Relaxed structures: Sn2Ge3S2Se3

One point defect at a time was put into Sn2Ge3S2Se3: S vacancy (5-fold site); Sn vacancy (next to 2 S and 4 Se). The perfect cell has 50 atoms. Its lattice was held, and the atoms relaxed.

Sn2Ge3S2Se3 (Cm), relaxed in PBEsol (our DFT code):
{"group": "Cm", "cell": {"a": 13.381, "b": 3.981, "c": 9.804, "beta": 119.08}, "sites": [["Ge", "2a", 0.087, 0.5, 0.3985], ["Ge", "2a", 0.181, 0, 0.7694], ["Ge", "2a", 0.3891, 0, 0.5912], ["S", "2a", 0.0132, 0, 0.514], ["S", "2a", 0.4161, 0, 0.1223], ["Se", "2a", 0.1113, 0.5, 0.8942], ["Se", "2a", 0.2019, 0, 0.3197], ["Se", "2a", 0.3058, 0.5, 0.6939], ["Sn", "2a", 0.3008, 0.5, 0.2], ["Sn", "2a", 0.4938, 0.5, 0.9968]]}

Sn2Ge3S2Se3 (Cm), relaxed in LDA (CP2K):
{"group": "Cm", "cell": {"a": 13.393, "b": 3.947, "c": 9.682, "beta": 119.21}, "sites": [["Ge", "2a", 0.0852, 0.5, 0.3969], ["Ge", "2a", 0.1819, 0, 0.7717], ["Ge", "2a", 0.3879, 0, 0.5905], ["S", "2a", 0.0156, 0, 0.5153], ["S", "2a", 0.4162, 0, 0.1216], ["Se", "2a", 0.1117, 0.5, 0.8949], ["Se", "2a", 0.203, 0, 0.319], ["Se", "2a", 0.3071, 0.5, 0.6954], ["Sn", "2a", 0.2985, 0.5, 0.1987], ["Sn", "2a", 0.493, 0.5, 0.996]]}

A neutral S vacancy (5-fold site) in Sn2Ge3S2Se3 (Cm), 50-atom cell, relaxed in PBEsol (our DFT code):
49
Lattice="-4.8139 0 8.5405 6.6902 -9.9537 0.0387 6.6902 9.9537 0.0387" pbc="T T T"
Sn 6.767 -5.994 0.044
Sn 0.094 0 0.028
Sn 6.767 5.994 0.044
Se 4.821 -3.876 0.931
Se 4.67 0 0.912
Se 4.821 3.876 0.931
Se 11.36 -1.965 0.987
Se 11.36 1.965 0.987
Ge 3.186 -1.933 1.909
Ge 3.186 1.933 1.909
Ge 3.15 -6.04 1.988
Ge 9.863 0 1.983
Ge 3.15 6.04 1.988
Se 7.823 -5.974 2.705
Se 7.837 -2.08 2.7
Se 1.149 0 2.683
Se 7.837 2.08 2.7
Se 7.823 5.974 2.705
Ge 6.256 -4.015 3.507
Ge -0.498 -2.042 3.493
Ge 6.097 0 3.531
Ge -0.498 2.042 3.493
Ge 6.256 4.015 3.507
S 4.222 -1.841 4.144
S 4.222 1.841 4.144
S 4.138 -6.07 4.217
S 10.817 0 4.229
S 4.138 6.07 4.217
Ge 2.632 -7.964 5.136
Ge 2.819 0 5.064
Ge 2.632 7.964 5.136
Ge 2.511 -4.085 5.242
Ge 2.511 4.085 5.242
Se 7.391 -3.973 5.927
Se 0.711 -2.039 5.861
Se 7.302 0 5.882
Se 0.711 2.039 5.861
Se 7.391 3.973 5.927
Sn -1.179 0 6.799
Sn -1.146 -3.964 6.851
Sn 5.317 -1.784 6.869
Sn 5.317 1.784 6.869
Sn -1.146 3.964 6.851
S 3.612 -7.993 7.572
S 3.536 -4.005 7.613
S 3.536 4.005 7.613
S 3.612 7.993 7.572
Sn 2.049 -1.977 8.564
Sn 2.049 1.977 8.564

A neutral S vacancy (5-fold site) in Sn2Ge3S2Se3 (Cm), 50-atom cell, relaxed in LDA (CP2K):
49
Lattice="-4.7952 0 8.4115 6.6961 -9.8671 0.0561 6.6961 9.8671 0.0561" pbc="T T T"
Sn 0.108 0 0.02
Se 4.797 -3.852 0.94
Se 4.67 0 0.933
Se 4.797 3.852 0.94
Se 11.381 -1.97 1.014
Se 11.381 1.97 1.014
Ge 3.194 -5.93 1.922
Ge 3.198 -1.943 1.872
Ge 3.198 1.943 1.872
Ge 3.194 5.93 1.922
Ge 9.884 0 1.969
Se 7.813 -5.917 2.691
Se 7.821 -2.02 2.674
Se 1.124 0 2.667
Se 7.821 2.02 2.674
Se 7.813 5.917 2.691
Ge 6.268 -3.958 3.487
Ge -0.467 -2.007 3.451
Ge 6.211 0 3.486
Ge -0.467 2.007 3.451
Ge 6.268 3.958 3.487
S 4.155 -1.878 4.117
S 4.155 1.878 4.117
S 4.106 -5.951 4.168
S 10.818 0 4.206
S 4.106 5.951 4.168
Ge 2.826 0 5.009
Ge 2.662 -7.894 5.081
Ge 2.585 -4.02 5.132
Ge 2.585 4.02 5.132
Ge 2.662 7.894 5.081
Se 0.68 -2.003 5.808
Se 7.346 0 5.831
Se 0.68 2.003 5.808
Se 7.363 -3.917 5.884
Se 7.363 3.917 5.884
Sn -1.129 0 6.726
Sn -1.103 -3.938 6.753
Sn 5.393 -1.801 6.813
Sn 5.393 1.801 6.813
Sn -1.103 3.938 6.753
S 3.602 -7.911 7.49
S 3.563 -3.944 7.512
S 3.563 3.944 7.512
S 3.602 7.911 7.49
Sn 2.12 -1.907 8.433
Sn 2.12 1.907 8.433
Sn 2.001 -5.934 8.463
Sn 2.001 5.934 8.463

A neutral Sn vacancy (next to 2 S and 4 Se) in Sn2Ge3S2Se3 (Cm), 50-atom cell, relaxed in PBEsol (our DFT code):
49
Lattice="-4.8139 0 8.5405 6.6902 -9.9537 0.0387 6.6902 9.9537 0.0387" pbc="T T T"
Sn 6.772 -1.964 0.044
Sn 6.772 1.964 0.044
Sn 6.775 -6.015 0.057
Sn 6.775 6.015 0.057
Se 4.727 -3.983 0.947
Se 4.679 0 0.942
Se 4.727 3.983 0.947
Se 11.423 -1.992 1.002
Se 11.423 1.992 1.002
Ge 3.182 -6.036 1.94
Ge 3.182 6.036 1.94
Ge 3.158 -2.005 1.968
Ge 9.922 0 1.988
Ge 3.158 2.005 1.968
Se 1.164 0 2.625
Se 7.796 -5.986 2.684
Se 7.821 -1.984 2.674
Se 7.821 1.984 2.674
Se 7.796 5.986 2.684
Ge 6.224 -3.985 3.511
Ge -0.486 -1.896 3.468
Ge -0.486 1.896 3.468
Ge 6.224 3.985 3.511
Ge 6.251 0 3.597
S 4.159 -5.96 4.201
S 4.134 -1.998 4.183
S 10.938 0 4.198
S 4.134 1.998 4.183
S 4.159 5.96 4.201
Ge 2.5 0 4.99
Ge 2.595 -3.979 5.142
Ge 2.595 3.979 5.142
Ge 2.631 -7.913 5.217
Ge 2.631 7.913 5.217
Se 7.423 -3.935 5.876
Se 0.656 -1.968 5.857
Se 7.404 0 5.911
Se 0.656 1.968 5.857
Se 7.423 3.935 5.876
Sn 5.452 -5.992 6.882
Sn 5.517 -1.948 6.932
Sn -1.302 0 6.898
Sn 5.517 1.948 6.932
Sn 5.452 5.992 6.882
S 3.624 -7.888 7.53
S 3.624 7.888 7.53
S 3.571 -3.972 7.567
S 3.64 0 7.649
S 3.571 3.972 7.567

A neutral Sn vacancy (next to 2 S and 4 Se) in Sn2Ge3S2Se3 (Cm), 50-atom cell, relaxed in LDA (CP2K):
49
Lattice="-4.7952 0 8.4115 6.6961 -9.8671 0.0561 6.6961 9.8671 0.0561" pbc="T T T"
Sn 6.791 -5.967 0.071
Sn 6.799 -1.945 0.063
Sn 6.799 1.945 0.063
Sn 6.791 5.967 0.071
Se 4.722 -3.947 0.94
Se 4.686 0 0.947
Se 4.722 3.947 0.94
Se 11.423 -1.976 1.016
Se 11.423 1.976 1.016
Ge 3.202 -5.981 1.898
Ge 3.172 -1.985 1.93
Ge 3.172 1.985 1.93
Ge 3.202 5.981 1.898
Ge 9.918 0 1.988
Se 1.158 0 2.569
Se 7.79 -5.941 2.66
Se 7.823 -1.967 2.655
Se 7.823 1.967 2.655
Se 7.79 5.941 2.66
Ge -0.437 -1.889 3.421
Ge -0.437 1.889 3.421
Ge 6.246 -3.958 3.495
Ge 6.246 3.958 3.495
Ge 6.293 0 3.571
S 4.154 -5.9 4.148
S 4.114 -1.984 4.137
S 4.114 1.984 4.137
S 4.154 5.9 4.148
S 10.886 0 4.187
Ge 2.532 0 4.945
Ge 2.637 -3.94 5.089
Ge 2.637 3.94 5.089
Ge 2.679 -7.857 5.159
Ge 2.679 7.857 5.159
Se 7.411 -3.904 5.824
Se 0.652 -1.95 5.791
Se 0.652 1.95 5.791
Se 7.411 3.904 5.824
Se 7.422 0 5.866
Sn 5.496 -5.945 6.811
Sn 5.573 -1.939 6.848
Sn -1.253 0 6.816
Sn 5.573 1.939 6.848
Sn 5.496 5.945 6.811
S 3.643 -7.824 7.444
S 3.643 7.824 7.444
S 3.59 -3.935 7.47
S 3.633 0 7.535
S 3.59 3.935 7.47
